Relaxed structures: Mg2Cd3Zn3S8

One point defect at a time was put into Mg2Cd3Zn3S8: Zn-on-Cd antisite (site 1 of 3); Cd vacancy (site 2 of 3). The perfect cell has 32 atoms. Its lattice was held, and the atoms relaxed.

Mg2Cd3Zn3S8 (Pm), relaxed in r2SCAN:
{"group": "Pm", "cell": {"a": 6.483, "b": 3.973, "c": 13.935, "beta": 90.01}, "sites": [["Cd", "1a", 0.0001, 0, 0.3269], ["Cd", "1a", 0.499, 0, 0.1552], ["Cd", "1b", 0.5001, 0.5, 0.4281], ["Mg", "1a", 0.0054, 0, 0.8374], ["Mg", "1b", 0.0016, 0.5, 0.5925], ["S", "1a", 0.1073, 0, 0.152], ["S", "1a", 0.1364, 0, 0.6728], ["S", "1a", 0.6099, 0, 0.3292], ["S", "1a", 0.6214, 0, 0.8346], ["S", "1b", 0.1097, 0.5, 0.4256], ["S", "1b", 0.1403, 0.5, 0.9184], ["S", "1b", 0.6213, 0.5, 0.6016], ["S", "1b", 0.6423, 0.5, 0.0654], ["Zn", "1a", 0.4988, 0, 0.676], ["Zn", "1b", 0.003, 0.5, 0.0736], ["Zn", "1b", 0.5036, 0.5, 0.9107]]}

Mg2Cd3Zn3S8 (Pm), relaxed in PBEsol:
{"group": "Pm", "cell": {"a": 6.451, "b": 3.949, "c": 13.825, "beta": 90.01}, "sites": [["Cd", "1a", 0.4987, 0, 0.1556], ["Cd", "1a", 0.9996, 0, 0.3266], ["Cd", "1b", 0.5, 0.5, 0.4274], ["Mg", "1a", 0.0045, 0, 0.8379], ["Mg", "1b", 0.0008, 0.5, 0.5915], ["S", "1a", 0.1085, 0, 0.1524], ["S", "1a", 0.137, 0, 0.6726], ["S", "1a", 0.6111, 0, 0.3293], ["S", "1a", 0.6196, 0, 0.8347], ["S", "1b", 0.1113, 0.5, 0.4238], ["S", "1b", 0.1414, 0.5, 0.9195], ["S", "1b", 0.6194, 0.5, 0.601], ["S", "1b", 0.6426, 0.5, 0.0663], ["Zn", "1a", 0.4985, 0, 0.6756], ["Zn", "1b", 0.0032, 0.5, 0.0745], ["Zn", "1b", 0.5037, 0.5, 0.9113]]}

A neutral Zn-on-Cd antisite (site 1 of 3) in Mg2Cd3Zn3S8 (Pm), 32-atom cell, relaxed in r2SCAN:
32
Lattice="-6.4833 3.9732 -0.0007 6.4833 3.9732 0.0007 -0.0016 3.9732 -13.9354" pbc="T T T"
S 0.898 5.96 -12.807
S 0.898 9.933 -12.809
Zn -3.224 5.96 -12.672
Zn 3.26 5.96 -12.711
Mg 0.029 3.973 -11.663
Mg 0.029 7.947 -11.663
S 4.016 7.931 -11.597
S -2.467 7.962 -11.598
S 0.874 3.956 -9.363
Zn 3.233 7.936 -9.36
Zn -3.251 7.957 -9.361
S 0.874 7.964 -9.363
S -2.41 5.96 -8.37
Mg 0.064 5.96 -8.223
S 3.953 5.96 -8.196
Mg -0.043 9.933 -8.226
Cd -3.221 5.96 -5.963
S -5.742 5.96 -5.933
S 0.862 5.96 -5.905
Zn 3.216 5.96 -5.914
S -2.548 3.867 -4.692
S 3.936 4.079 -4.691
Cd -0.006 3.975 -4.591
Cd -0.006 7.945 -4.591
Cd -3.241 3.951 -2.23
Cd 3.243 3.995 -2.229
S 0.691 3.974 -2.145
S 0.691 7.946 -2.145
Zn 0.017 1.987 -1.041
S -2.338 5.96 -0.96
Zn 0.011 5.96 -1.043
S -2.328 1.987 -0.91

A neutral Zn-on-Cd antisite (site 1 of 3) in Mg2Cd3Zn3S8 (Pm), 32-atom cell, relaxed in PBEsol:
32
Lattice="-6.4511 3.9489 -0.0006 6.4511 3.9489 0.0006 -0.0013 3.9489 -13.8255" pbc="T T T"
S 0.903 5.923 -12.723
S 0.901 9.872 -12.723
Zn -3.206 5.923 -12.579
Zn 3.246 5.923 -12.619
Mg 0.025 3.949 -11.579
Mg 0.025 7.898 -11.579
S -2.466 7.913 -11.508
S 3.985 7.883 -11.508
S 0.875 3.931 -9.286
Zn -3.236 7.908 -9.283
S 0.875 7.916 -9.286
Zn 3.215 7.887 -9.282
S -2.409 5.923 -8.296
Mg -0.05 9.872 -8.151
Mg 0.062 5.923 -8.144
S 3.92 5.923 -8.127
S -5.706 5.923 -5.865
Cd -3.206 5.923 -5.906
Zn 3.204 5.923 -5.858
S 0.865 5.923 -5.833
S -2.528 3.847 -4.652
S 3.923 4.051 -4.651
Cd -0.01 3.951 -4.551
Cd -0.01 7.896 -4.551
Cd -3.227 3.928 -2.215
Cd 3.224 3.97 -2.214
S 0.695 3.95 -2.134
S 0.695 7.897 -2.134
Zn 0.018 1.974 -1.047
S -2.323 5.923 -0.964
Zn 0.014 5.923 -1.048
S -2.314 1.974 -0.915

A neutral Cd vacancy (site 2 of 3) in Mg2Cd3Zn3S8 (Pm), 32-atom cell, relaxed in r2SCAN:
31
Lattice="-6.4833 3.9732 -0.0007 6.4833 3.9732 0.0007 -0.0016 3.9732 -13.9354" pbc="T T T"
S 0.907 5.962 -12.805
S 0.907 9.931 -12.805
Zn -3.219 5.958 -12.717
Zn 3.265 5.962 -12.716
Mg 0.042 3.973 -11.66
Mg 0.03 7.946 -11.665
S -2.467 7.946 -11.63
S 4.025 7.946 -11.636
Zn -3.257 7.946 -9.402
S 0.869 7.946 -9.362
Zn 3.223 7.946 -9.412
S 0.872 3.973 -9.348
S -2.472 5.954 -8.357
S 4.012 5.966 -8.357
Mg 0.015 5.965 -8.183
Mg 0.015 9.928 -8.183
Cd 3.171 5.939 -5.926
Cd -3.313 5.981 -5.927
S -5.814 5.861 -5.836
S 0.669 6.058 -5.835
S 4.111 3.973 -4.667
S -2.502 3.973 -4.597
Cd 0.036 3.973 -4.575
Cd 3.33 3.973 -2.274
Cd -3.353 3.973 -2.2
S 0.634 7.946 -2.187
S 0.756 3.973 -2.126
Zn 0.056 1.944 -1.069
Zn 0.056 6.002 -1.069
S -2.313 2.005 -0.945
S -2.313 5.942 -0.945

A neutral Cd vacancy (site 2 of 3) in Mg2Cd3Zn3S8 (Pm), 32-atom cell, relaxed in PBEsol:
31
Lattice="-6.4511 3.9489 -0.0006 6.4511 3.9489 0.0006 -0.0013 3.9489 -13.8255" pbc="T T T"
S 0.914 5.924 -12.727
S 0.914 9.871 -12.727
Zn -3.196 5.919 -12.629
Zn 3.255 5.927 -12.628
Mg 0.044 3.949 -11.568
Mg 0.027 7.898 -11.583
S -2.467 7.898 -11.539
S 3.997 7.898 -11.542
S 0.866 3.949 -9.255
Zn -3.247 7.898 -9.318
S 0.863 7.898 -9.281
Zn 3.2 7.898 -9.329
S -2.478 5.917 -8.275
S 3.973 5.929 -8.274
Mg 0.009 5.932 -8.082
Mg 0.009 9.864 -8.082
Cd 3.132 5.895 -5.863
Cd -3.32 5.952 -5.864
S -5.799 5.785 -5.732
S 0.652 6.062 -5.732
S -2.485 3.949 -4.567
Cd 0.036 3.949 -4.554
S 4.124 3.949 -4.649
Cd 3.318 3.949 -2.28
Cd -3.329 3.949 -2.184
S 0.642 7.898 -2.215
S 0.766 3.949 -2.128
Zn 0.069 1.927 -1.085
Zn 0.069 5.971 -1.085
S -2.289 1.988 -0.957
S -2.289 5.909 -0.957
